Relaxed structures: KCuTe

Films of KCuTe with (11-20) faces were cut to different thicknesses. Each has the bulk's composition, and bare surfaces. Indices refer to the conventional cell of the ordered crystal (P-6m2). The in-plane lattice was held at the bulk's, and all atoms relaxed.

KCuTe (P-6m2), relaxed in HSE06:
{"group": "P-6m2", "cell": {"a": 4.47, "c": 5.114}, "sites": [["Cu", "1d", "1/3", "2/3", 0.5], ["K", "1a", 0, 0, 0], ["Te", "1f", "2/3", "1/3", 0.5]]}

The (11-20) surface of KCuTe (P-6m2), 6.6 Å film, relaxed in HSE06:
9
Lattice="5.1136 0 0 0 7.7429 0 0 0 17.386" pbc="T T F"
K 0 4.055 6.338
Te 2.557 6.394 6.302
Cu 2.557 0.937 7.15
Te 2.557 2.855 8.693
Cu 2.557 5.539 8.693
K 0 7.549 8.693
Cu 2.557 0.937 10.236
K 0 4.055 11.048
Te 2.557 6.394 11.084

The (11-20) surface of KCuTe (P-6m2), 6.6 Å film, relaxed in PBEsol:
9
Lattice="5.0485 0 0 0 7.5968 0 0 0 17.386" pbc="T T F"
Te 2.524 6.284 6.313
K 0 3.919 6.382
Cu 2.524 0.894 7.292
Te 2.524 2.881 8.693
Cu 2.524 5.517 8.693
K 0 7.393 8.693
Cu 2.524 0.894 10.094
K 0 3.919 11.004
Te 2.524 6.284 11.073

The (11-20) surface of KCuTe (P-6m2), 6.6 Å film, relaxed in r2SCAN:
9
Lattice="5.0876 0 0 0 7.6731 0 0 0 17.386" pbc="T T F"
K 0 3.96 6.339
Te 2.544 6.355 6.308
Cu 2.544 0.918 7.243
Te 2.544 2.882 8.693
Cu 2.544 5.54 8.693
K 0 7.48 8.693
Cu 2.544 0.918 10.143
K 0 3.96 11.047
Te 2.544 6.355 11.078

The (11-20) surface of KCuTe (P-6m2), 11.0 Å film, relaxed in HSE06:
15
Lattice="5.1136 0 0 0 7.7429 0 0 0 21.772" pbc="T T F"
K 0 4.019 6.3
Te 2.557 6.357 6.257
Cu 2.557 0.924 7.011
Cu 2.557 5.332 8.58
K 0 7.67 8.646
Te 2.557 2.715 8.686
Cu 2.557 1.334 10.886
K 0 3.947 10.886
Te 2.557 6.5 10.886
Te 2.557 2.715 13.086
K 0 7.67 13.126
Cu 2.557 5.332 13.192
Cu 2.557 0.924 14.761
K 0 4.019 15.472
Te 2.557 6.357 15.515

The (11-20) surface of KCuTe (P-6m2), 11.0 Å film, relaxed in PBEsol:
15
Lattice="5.0485 0 0 0 7.5968 0 0 0 21.772" pbc="T T F"
Te 2.524 6.234 6.319
K 0 3.876 6.4
Cu 2.524 0.909 7.097
Cu 2.524 5.247 8.618
Te 2.524 2.686 8.742
K 0 7.536 8.685
Cu 2.524 1.318 10.886
K 0 3.892 10.886
Te 2.524 6.387 10.886
Te 2.524 2.686 13.03
K 0 7.536 13.087
Cu 2.524 5.247 13.154
Cu 2.524 0.909 14.675
K 0 3.876 15.372
Te 2.524 6.234 15.453

The (11-20) surface of KCuTe (P-6m2), 11.0 Å film, relaxed in r2SCAN:
15
Lattice="5.0876 0 0 0 7.6731 0 0 0 21.772" pbc="T T F"
K 0 3.914 6.331
Te 2.544 6.306 6.287
Cu 2.544 0.919 7.063
Cu 2.544 5.297 8.597
Te 2.544 2.706 8.715
K 0 7.613 8.659
Cu 2.544 1.33 10.886
K 0 3.929 10.886
Te 2.544 6.451 10.886
Te 2.544 2.706 13.057
K 0 7.613 13.113
Cu 2.544 5.297 13.175
Cu 2.544 0.919 14.709
K 0 3.914 15.441
Te 2.544 6.306 15.485

The (11-20) surface of KCuTe (P-6m2), 15.4 Å film, relaxed in HSE06:
21
Lattice="5.1136 0 0 0 7.7429 0 0 0 26.158" pbc="T T F"
Te 2.557 6.341 6.219
K 0 4.002 6.259
Cu 2.557 0.909 6.967
Cu 2.557 5.316 8.543
Te 2.557 2.699 8.643
K 0 7.652 8.601
Cu 2.557 1.324 10.843
K 0 3.922 10.846
Te 2.557 6.489 10.847
K 0 0.043 13.079
Te 2.557 2.621 13.079
Cu 2.557 5.199 13.079
Cu 2.557 1.324 15.315
K 0 3.922 15.312
Te 2.557 6.489 15.311
Te 2.557 2.699 17.514
Cu 2.557 5.316 17.615
K 0 7.652 17.557
Cu 2.557 0.909 19.191
K 0 4.002 19.899
Te 2.557 6.341 19.939

The (11-20) surface of KCuTe (P-6m2), 15.4 Å film, relaxed in PBEsol:
21
Lattice="5.0485 0 0 0 7.5968 0 0 0 26.158" pbc="T T F"
Te 2.524 6.216 6.323
K 0 3.857 6.402
Cu 2.524 0.894 7.096
Cu 2.524 5.227 8.621
Te 2.524 2.667 8.745
K 0 7.514 8.68
Cu 2.524 1.304 10.888
K 0 3.86 10.896
Te 2.524 6.373 10.886
K 0 0.05 13.079
Te 2.524 2.579 13.079
Cu 2.524 5.109 13.079
Cu 2.524 1.304 15.27
K 0 3.86 15.262
Te 2.524 6.373 15.272
Te 2.524 2.667 17.413
Cu 2.524 5.227 17.537
K 0 7.514 17.478
Cu 2.524 0.894 19.062
K 0 3.857 19.756
Te 2.524 6.216 19.835

The (11-20) surface of KCuTe (P-6m2), 15.4 Å film, relaxed in r2SCAN:
21
Lattice="5.0876 0 0 0 7.6731 0 0 0 26.158" pbc="T T F"
K 0 3.894 6.309
Te 2.544 6.288 6.268
Cu 2.544 0.902 7.039
Cu 2.544 5.277 8.578
K 0 7.592 8.633
Te 2.544 2.687 8.694
Cu 2.544 1.317 10.866
K 0 3.898 10.87
Te 2.544 6.437 10.865
K 0 0.051 13.079
Te 2.544 2.606 13.079
Cu 2.544 5.161 13.079
Cu 2.544 1.317 15.292
K 0 3.898 15.288
Te 2.544 6.437 15.293
Te 2.544 2.687 17.464
K 0 7.592 17.525
Cu 2.544 5.277 17.58
Cu 2.544 0.902 19.119
K 0 3.894 19.849
Te 2.544 6.288 19.89

The (11-20) surface of KCuTe (P-6m2), 19.7 Å film, relaxed in HSE06:
27
Lattice="5.1136 0 0 0 7.7429 0 0 0 30.544" pbc="T T F"
K 0 3.993 6.216
Te 2.557 6.332 6.178
Cu 2.557 0.901 6.924
Cu 2.557 5.307 8.502
Te 2.557 2.69 8.601
K 0 7.643 8.558
Cu 2.557 1.315 10.801
K 0 3.912 10.804
Te 2.557 6.48 10.806
K 0 0.033 13.034
Te 2.557 2.612 13.036
Cu 2.557 5.191 13.041
Cu 2.557 1.322 15.272
K 0 3.904 15.272
Te 2.557 6.485 15.272
K 0 0.033 17.51
Te 2.557 2.612 17.508
Cu 2.557 5.191 17.503
Cu 2.557 1.315 19.743
K 0 3.912 19.74
Te 2.557 6.48 19.738
Te 2.557 2.69 21.943
Cu 2.557 5.307 22.042
K 0 7.643 21.986
Cu 2.557 0.901 23.62
K 0 3.993 24.328
Te 2.557 6.332 24.366

The (11-20) surface of KCuTe (P-6m2), 19.7 Å film, relaxed in PBEsol:
27
Lattice="5.0485 0 0 0 7.5968 0 0 0 30.544" pbc="T T F"
Te 2.524 6.206 6.324
K 0 3.846 6.401
Cu 2.524 0.885 7.095
Cu 2.524 5.216 8.622
Te 2.524 2.656 8.745
K 0 7.503 8.679
Cu 2.524 1.294 10.89
K 0 3.849 10.897
Te 2.524 6.362 10.887
K 0 0.039 13.075
Te 2.524 2.569 13.081
Cu 2.524 5.099 13.081
Cu 2.524 1.3 15.272
K 0 3.837 15.272
Te 2.524 6.368 15.272
K 0 0.039 17.469
Te 2.524 2.569 17.463
Cu 2.524 5.099 17.463
K 0 3.849 19.647
Cu 2.524 1.294 19.654
Te 2.524 6.362 19.657
Te 2.524 2.656 21.799
Cu 2.524 5.216 21.922
K 0 7.503 21.865
Cu 2.524 0.885 23.449
K 0 3.846 24.143
Te 2.524 6.206 24.22

The (11-20) surface of KCuTe (P-6m2), 19.7 Å film, relaxed in r2SCAN:
27
Lattice="5.0876 0 0 0 7.6731 0 0 0 30.544" pbc="T T F"
Te 2.544 6.277 6.247
K 0 3.883 6.287
Cu 2.544 0.893 7.015
Cu 2.544 5.266 8.557
K 0 7.581 8.61
Te 2.544 2.676 8.672
Cu 2.544 1.307 10.845
K 0 3.886 10.848
Te 2.544 6.427 10.844
K 0 0.039 13.053
Te 2.544 2.595 13.058
Cu 2.544 5.151 13.059
Cu 2.544 1.315 15.272
K 0 3.876 15.272
Te 2.544 6.432 15.272
K 0 0.039 17.491
Te 2.544 2.595 17.486
Cu 2.544 5.151 17.485
Cu 2.544 1.307 19.699
K 0 3.886 19.696
Te 2.544 6.427 19.7
Te 2.544 2.676 21.872
K 0 7.581 21.934
Cu 2.544 5.266 21.987
Cu 2.544 0.893 23.529
K 0 3.883 24.257
Te 2.544 6.277 24.297
